Crystal record: WMo3C4 (P-6m2)

WMo3C4 was built from WMo3N4 (P-6m2; itself made from MoN by substitution) by replacing N by C.

The geometry is from PBE (VASP, 520 eV cutoff) under symmetry constraints. Values from the machine-learned potential MACE-MPA-0 follow a separate relaxation.

Computing times, on virtual CPUs of a shared server
Method | k-points | One run
PBE (VASP) | 14×14×3 | 1.9 min on 1 CPU
MS2 (VASP) | 14×14×3 | 3.7 min on 1 CPU
MACE-MPA-0 | n/a | under 1 s on 1 CPU
One run is the wall time to compute the 8-atom cell from scratch, at fixed geometry with those k-points, plus any analysis of its bands, orbitals and charges, which differs between methods.

The density of states is a broadened average over interpolated bands, and can be 20% or more from the value at the Fermi level itself. The formation energy's elemental references include diamond-cubic C.

The crystal is hexagonal (P-6m2). Its primitive cell in extended XYZ format, in Å:
8
Lattice="2.92 0 0 -1.46 2.5288 0 0 0 11.4047" pbc="T T T"
C 0 1.686 1.409
C 1.46 0.843 4.303
C 1.46 0.843 7.102
C 0 1.686 9.996
Mo 0 0 5.702
Mo 0 0 2.858
Mo 0 0 8.546
W 0 0 0

Property | PBE | MACE-MPA-0
Formation energy (eV/atom) | −0.091 | −0.070
Volume per atom (Å³) | 10.53 | 10.31
Bulk modulus (GPa) | n/a | 451
Density of states at E_F (states/eV per atom) | 0.33 | n/a

It has no band gap in PBE, and the states at the Fermi level are mainly Mo d.

At 0 K, MACE-MPA-0 finds no imaginary vibration in a supercell of 32 atoms.